BaPb3O4 (Cmmm)

This crystal was modelled from BaSr3O4 (Cmmm) by replacing Sr by Pb.

We optimised the atoms and lattice with plane-wave r2SCAN in VASP, keeping the symmetry. We then ran the hybrid HSE06 (VASP) on the result. For comparison we relaxed it with PBEsol (Quantum ESPRESSO) and the machine-learned potential MACE-MPA-0.

Computing times, on virtual CPUs of a shared Intel Xeon server
Method | k-points | One run
r2SCAN (VASP) | 7×7×11 | not given
r2SCAN (GPAW) | 7×7×11 | 14 min on 8 CPUs
PBEsol (Quantum ESPRESSO) | 7×7×11 | not given
r2SCAN+rVV10 (VASP) | 7×7×11 | not given
mBEEF (VASP) | 7×7×11 | not given
HSE06 (VASP) | 6×6×10 | not given
HSE12 (VASP) | 3×3×5 | not given
MACE-MPA-0 | n/a | under 1 s on 1 CPU
One run is the wall time to compute the 8-atom cell from scratch, at fixed geometry with those k-points, plus any analysis of its bands, orbitals and charges, which differs between methods. HSE06 (VASP) takes its exact exchange from every second k-point along each axis. Semilocal runs correct the energies, forces and stresses of HSE12 (VASP) for a coarse k-mesh, and a single run's time leaves them out.

A machine-learned potential finds that this structure, once disturbed, distorts and gains at least 119 meV per atom. Spin-orbit coupling is left out of the properties listed below, though the crystal holds Pb.

The crystal is orthorhombic (Cmmm). Its primitive cell in fractional coordinates:
a, b, c = 6.482, 6.482, 3.755 Å; α, β, γ = 90°, 90°, 109.42°
O 0.2532 0.2532 0.5
O 0.7468 0.7468 0.5
O 0.749 0.251 0
O 0.251 0.749 0
Pb 0.5 0.5 0
Pb 0 0.5 0.5
Pb 0.5 0 0.5
Ba 0 0 0

Ba has 6 O at 2.66 to 2.67 Å; Pb has 6 O at 2.63 to 2.65 Å.

Property | r2SCAN | HSE06 | PBEsol | MACE-MPA-0
Band gap (eV) | 0.57 | 0.90 | 0.22 | n/a
Formation energy (eV/atom) | −1.499 | n/a | −1.380 | −1.450
Volume per atom (Å³) | 18.60 | n/a | 18.22 | 19.25
Bulk modulus (GPa) | n/a | n/a | n/a | 84

In r2SCAN the gap is direct; the valence edge is mainly O p and Pb s; the conduction edge is mainly Pb p. Local-orbital vdW-DF2 in the program SIESTA disagrees on the volume per atom, giving 20.67 Å³.

At 0 K, MACE-MPA-0 finds it unstable, with imaginary vibration at the zone centre (down to 238i cm⁻¹).